Computed properties of SnPb3Ge4Si4 (P1)

SnPb3Ge4Si4 was derived from SnGeSi (Ima2; itself made from Si by substitution) by replacing 75% of the Sn by Pb in an ordered pattern.

PBEsol: plane-wave DFT (VASP), gave the structure
PET-MAD-S 1.6: machine-learned potential, relaxed for itself

Computing times, on virtual CPUs of a shared server
Method | k-points | One run
PBEsol (VASP) | 5×5×5 | 3 min on 8 CPUs
PET-MAD-S 1.6 | n/a | under 1 s on 1 CPU
One run is the wall time to compute the 12-atom cell from scratch, at fixed geometry with those k-points, plus any analysis of its bands, orbitals and charges, which differs between methods.

The density of states is a broadened average over interpolated bands, and can be 20% or more from the value at the Fermi level itself.

Property | Method and value
Formation energy (eV/atom) | PBEsol gives 0.203, PET-MAD-S 1.6 gives 0.189
Volume per atom (Å³) | PBEsol gives 26.05, PET-MAD-S 1.6 gives 26.62
Bulk modulus (GPa) | PET-MAD-S 1.6 gives 55
Density of states within 0.4 eV of E_F (states/eV per atom) | PBEsol gives 0.27

It has no band gap in PBEsol.

At 0 K, PET-MAD-S 1.6 finds no imaginary vibration at the zone centre. In PBEsol it is unstable against its elements.

Triclinic, P1 (No. 1), with a = 7.271 Å, b = 7.374 Å, c = 7.421 Å, α = 77.7°, β = 60.7°, γ = 64.3°
Si (0.789, 0.827, 0.534), (0.307, 0.330, 0.542), (0.151, 0.683, 0.530), (0.668, 0.179, 0.535)
Ge (0.150, 0.820, 0.798), (0.681, 0.326, 0.784), (0.046, 0.184, 0.792), (0.521, 0.691, 0.799)
Sn (0.402, 0.806, 0.173)
Pb (0.995, 0.250, 0.171), (0.441, 0.194, 0.169), (0.848, 0.712, 0.174)